Relaxed structures: IrAl

In IrAl, every Al atom was replaced by Co, Ni, Cu or Ag. Each began in the structure of IrAl, and the atoms and the lattice relaxed within its symmetry.

IrCo (Pm-3m), spin-polarized, not the ground state, unstable to distortion according to a learned potential, relaxed in PBEsol (our DFT code):
{"group": "Pm-3m", "cell": {"a": 2.912}, "sites": [["Co", "1b", 0.5, 0.5, 0.5], ["Ir", "1a", 0, 0, 0]]}

IrCo (Pm-3m), spin-polarized, not the ground state, unstable to distortion according to a learned potential, relaxed in LDA (Quantum ESPRESSO):
{"group": "Pm-3m", "cell": {"a": 2.884}, "sites": [["Co", "1b", 0.5, 0.5, 0.5], ["Ir", "1a", 0, 0, 0]]}

IrCo (Pm-3m), spin-polarized, not the ground state, unstable to distortion according to a learned potential, relaxed in HSE06 (our DFT code):
{"group": "Pm-3m", "cell": {"a": 2.986}, "sites": [["Co", "1b", 0.5, 0.5, 0.5], ["Ir", "1a", 0, 0, 0]]}

IrNi (Pm-3m), unstable to distortion according to a learned potential, relaxed in PBEsol (our DFT code):
{"group": "Pm-3m", "cell": {"a": 2.901}, "sites": [["Ir", "1a", 0, 0, 0], ["Ni", "1b", 0.5, 0.5, 0.5]]}

IrNi (Pm-3m), unstable to distortion according to a learned potential, relaxed in LDA (Quantum ESPRESSO):
{"group": "Pm-3m", "cell": {"a": 2.881}, "sites": [["Ir", "1a", 0, 0, 0], ["Ni", "1b", 0.5, 0.5, 0.5]]}

IrNi (Pm-3m), unstable to distortion according to a learned potential, relaxed in HSE06 (our DFT code):
{"group": "Pm-3m", "cell": {"a": 2.896}, "sites": [["Ir", "1a", 0, 0, 0], ["Ni", "1b", 0.5, 0.5, 0.5]]}

IrCu (Pm-3m), spin-polarized, unstable to distortion according to a learned potential, relaxed in r2SCAN (our DFT code):
{"group": "Pm-3m", "cell": {"a": 2.954}, "sites": [["Cu", "1b", 0.5, 0.5, 0.5], ["Ir", "1a", 0, 0, 0]]}

IrCu (Pm-3m), spin-polarized, unstable to distortion according to a learned potential, relaxed in LDA (Quantum ESPRESSO):
{"group": "Pm-3m", "cell": {"a": 2.915}, "sites": [["Cu", "1b", 0.5, 0.5, 0.5], ["Ir", "1a", 0, 0, 0]]}

IrCu (Pm-3m), spin-polarized, unstable to distortion according to a learned potential, relaxed in HSE06 (our DFT code):
{"group": "Pm-3m", "cell": {"a": 2.954}, "sites": [["Cu", "1b", 0.5, 0.5, 0.5], ["Ir", "1a", 0, 0, 0]]}

IrAg (Pm-3m), unstable to distortion according to a learned potential, relaxed in PBEsol (our DFT code):
{"group": "Pm-3m", "cell": {"a": 3.121}, "sites": [["Ag", "1b", 0.5, 0.5, 0.5], ["Ir", "1a", 0, 0, 0]]}

IrAg (Pm-3m), unstable to distortion according to a learned potential, relaxed in LDA (Quantum ESPRESSO):
{"group": "Pm-3m", "cell": {"a": 3.099}, "sites": [["Ag", "1b", 0.5, 0.5, 0.5], ["Ir", "1a", 0, 0, 0]]}

IrAg (Pm-3m), unstable to distortion according to a learned potential, relaxed in HSE06 (our DFT code):
{"group": "Pm-3m", "cell": {"a": 3.139}, "sites": [["Ag", "1b", 0.5, 0.5, 0.5], ["Ir", "1a", 0, 0, 0]]}

IrCo (Pm-3m), held on the lattice of IrAl, spin-polarized, relaxed in r2SCAN (our DFT code):
{"group": "Pm-3m", "cell": {"a": 2.993}, "sites": [["Co", "1b", 0.5, 0.5, 0.5], ["Ir", "1a", 0, 0, 0]]}

IrCo (Pm-3m), held on the lattice of IrAl, spin-polarized, relaxed in PBEsol (our DFT code):
{"group": "Pm-3m", "cell": {"a": 2.989}, "sites": [["Co", "1b", 0.5, 0.5, 0.5], ["Ir", "1a", 0, 0, 0]]}

IrCo (Pm-3m), held on the lattice of IrAl, spin-polarized, relaxed in LDA (Quantum ESPRESSO):
{"group": "Pm-3m", "cell": {"a": 2.97}, "sites": [["Co", "1b", 0.5, 0.5, 0.5], ["Ir", "1a", 0, 0, 0]]}

IrCo (Pm-3m), held on the lattice of IrAl, spin-polarized, relaxed in HSE06 (our DFT code):
{"group": "Pm-3m", "cell": {"a": 2.983}, "sites": [["Co", "1b", 0.5, 0.5, 0.5], ["Ir", "1a", 0, 0, 0]]}
